LaPd2Au4 (I4/mmm)

This crystal was built from SrPd2Au4 (I4/mmm) by replacing Sr by La.

How was it computed?
The geometry is from r2SCAN (our DFT code, 500 eV cutoff) under symmetry constraints. Values from PBEsol (our DFT code) and the machine-learned potential PET-MAD-S 1.6 follow a separate relaxation.

Computing times, on virtual CPUs of a shared AMD EPYC server
Method | k-points | One run
r2SCAN (our DFT code) | 9×9×9 | 86 s on 1 CPU
PBEsol (our DFT code) | 9×9×9 | 38 s on 1 CPU
r2SCAN-L (VASP) | 9×9×9 | not given
r2SCAN+SOC (our DFT code) | 9×9×9 | 3.1 min on 6 CPUs
HSE06 (our DFT code) | 7×7×7 | 49 s on 8 CPUs
HSE12 (our DFT code) | 7×7×7 | 56 s on 8 CPUs
PET-MAD-S 1.6 | n/a | under 1 s on 1 CPU
One run is the wall time to compute the 7-atom cell from scratch, at fixed geometry with those k-points, plus any analysis of its bands, orbitals and charges, which differs between methods.

The resistivity is only the part that phonons cause in a perfect, ordered crystal, by the Boltzmann equation with harmonic phonons and no thermal expansion. In tests, half of 74 compounds measured 1.1 to 2 times r2SCAN's value, or 1.2 to 2.1 times PBEsol's, in part from their defects. A quarter measured more, carbides often several times as much, and a few about a third less than was computed. Spin-orbit coupling is left out, and can matter with Au: in tests with Ta, W, Re, Ir and Pt, leaving it out put the resistivity 4 to 36% low. The mean over directions is the inverse of the mean conductivity, and is near a polycrystal's value.

What does the calculation predict?
Method | Formation energy (eV/atom) | Volume per atom (Å³) | Resistivity from phonons at 300 K (mean over directions), in μΩ cm | Bulk modulus (GPa)
r2SCAN | −0.566 | 19.17 | 14.3 | n/a
PBEsol | −0.512 | 18.56 | 13.0 | 144
PET-MAD-S 1.6 | −0.525 | 19.24 | n/a | 122

It has no band gap in r2SCAN. It has none in HSE06 or HSE12 either.

What is known of its stability?
At 0 K, r2SCAN finds no imaginary vibration in a supercell of 56 atoms.

Where are the atoms?
The crystal is tetragonal (I4/mmm). Its primitive cell in POSCAR format:
LaPd2Au4
1.0
-3.5141 3.5141 2.7162
3.5141 -3.5141 2.7162
3.5141 3.5141 -2.7162
La Pd Au
1 2 4
Direct
0 0 0
0.75 0.25 0.5
0.25 0.75 0.5
0.3028 0.3028 0.6056
0.6972 0.6972 0.3944
0.3028 0.6972 0
0.6972 0.3028 0